Relaxed structures: IrO2

Films of IrO2 with (001) faces were cut to different thicknesses. Each has the bulk's composition, and bare surfaces. The in-plane lattice was held at the bulk's, and all atoms relaxed.

The (001) surface of IrO2 (P42/mnm), 9.5 Å film, relaxed in PBEsol (VASP):
18
Lattice="4.4855 0 0 0 4.4855 0 0 0 20.9114" pbc="T T F"
O 3.574 0.912 6.483
O 0.912 3.574 6.483
Ir 2.243 2.243 6.658
Ir 0 0 7.966
O 1.368 1.368 8.139
O 3.118 3.118 8.139
O 3.625 0.86 9.633
O 0.86 3.625 9.633
Ir 2.243 2.243 9.732
Ir 0 0 11.179
O 1.383 1.383 11.278
O 3.103 3.103 11.278
O 3.611 0.875 12.773
O 0.875 3.611 12.773
Ir 2.243 2.243 12.945
Ir 0 0 14.253
O 1.331 1.331 14.429
O 3.154 3.154 14.429
